Crystal record: SnZnS2 (R-3m)

This crystal was modelled from SnGeO2 (Cm; itself made from SnO by substitution) by replacing Ge by Zn, then replacing O by S.

VASP relaxed the cell in rev-vdW-DF2, with PBE PAW potentials (S, Zn, Sn_d), a 520 eV cutoff, Gaussian smearing of 0.02 eV. That geometry also served for the hybrid B3LYP (VASP).

Computing times, on virtual CPUs of a shared server
Method | k-points | One run
rev-vdW-DF2 (VASP) | 7×7×2 | 3.5 min on 2 CPUs
B3LYP (VASP) | 4×4×1 | 5.5 min on 2 CPUs
One run is the wall time to compute the 8-atom cell from scratch, at fixed geometry with those k-points, plus any analysis of its bands, orbitals and charges, which differs between methods.

The cell's proportions changed by 22% as it relaxed. The formation energy's elemental references include the S8 molecule.

Property | rev-vdW-DF2 | B3LYP
Band gap (eV) | 0.75 | 2.03
Formation energy (eV/atom) | −0.581 | n/a
Volume per atom (Å³) | 24.95 | n/a

In rev-vdW-DF2 the gap is direct; the valence edge is mainly S p; the conduction edge is mainly S s and Zn s.

data_SnZnS2
_symmetry_space_group_name_H-M 'R-3m'
_symmetry_Int_Tables_number 166
_cell_length_a 3.848
_cell_length_b 3.848
_cell_length_c 46.696
_cell_angle_alpha 90
_cell_angle_beta 90
_cell_angle_gamma 120
loop_
_atom_site_label
_atom_site_fract_x
_atom_site_fract_y
_atom_site_fract_z
S1 0 0 0.1324
S2 0 0 0.3015
Zn1 0 0 0.1882
Sn1 0 0 0.3955

Zn has 4 S at 2.30 to 2.61 Å; Sn has 3 S at 2.63 Å.